Relaxed structures: V5W2Cr

Hydrostatic pressure was applied to V5W2Cr. The atoms and the lattice relaxed at each pressure.

V5W2Cr (I4/mmm), relaxed in PBEsol (VASP):
{"group": "I4/mmm", "cell": {"a": 4.239, "c": 11.888}, "sites": [["Cr", "2b", 0, 0, 0.5], ["V", "2a", 0, 0, 0], ["V", "8g", 0, 0.5, 0.1202], ["W", "4e", 0, 0, 0.2491]]}

V5W2Cr (I4/mmm), at 3 GPa, relaxed in r2SCAN (VASP):
{"group": "I4/mmm", "cell": {"a": 4.254, "c": 11.904}, "sites": [["Cr", "2b", 0, 0, 0.5], ["V", "2a", 0, 0, 0], ["V", "8g", 0, 0.5, 0.12], ["W", "4e", 0, 0, 0.2487]]}

V5W2Cr (I4/mmm), at 3 GPa, relaxed in PBEsol (VASP):
{"group": "I4/mmm", "cell": {"a": 4.221, "c": 11.842}, "sites": [["Cr", "2b", 0, 0, 0.5], ["V", "2a", 0, 0, 0], ["V", "8g", 0, 0.5, 0.1201], ["W", "4e", 0, 0, 0.2492]]}

V5W2Cr (I4/mmm), at 6 GPa, relaxed in r2SCAN (VASP):
{"group": "I4/mmm", "cell": {"a": 4.237, "c": 11.858}, "sites": [["Cr", "2b", 0, 0, 0.5], ["V", "2a", 0, 0, 0], ["V", "8g", 0, 0.5, 0.1199], ["W", "4e", 0, 0, 0.2488]]}

V5W2Cr (I4/mmm), at 6 GPa, relaxed in PBEsol (VASP):
{"group": "I4/mmm", "cell": {"a": 4.204, "c": 11.798}, "sites": [["Cr", "2b", 0, 0, 0.5], ["V", "2a", 0, 0, 0], ["V", "8g", 0, 0.5, 0.12], ["W", "4e", 0, 0, 0.2492]]}

V5W2Cr (I4/mmm), at 12 GPa, relaxed in r2SCAN (VASP):
{"group": "I4/mmm", "cell": {"a": 4.205, "c": 11.773}, "sites": [["Cr", "2b", 0, 0, 0.5], ["V", "2a", 0, 0, 0], ["V", "8g", 0, 0.5, 0.1197], ["W", "4e", 0, 0, 0.2489]]}

V5W2Cr (I4/mmm), at 12 GPa, relaxed in PBEsol (VASP):
{"group": "I4/mmm", "cell": {"a": 4.172, "c": 11.718}, "sites": [["Cr", "2b", 0, 0, 0.5], ["V", "2a", 0, 0, 0], ["V", "8g", 0, 0.5, 0.1197], ["W", "4e", 0, 0, 0.2493]]}
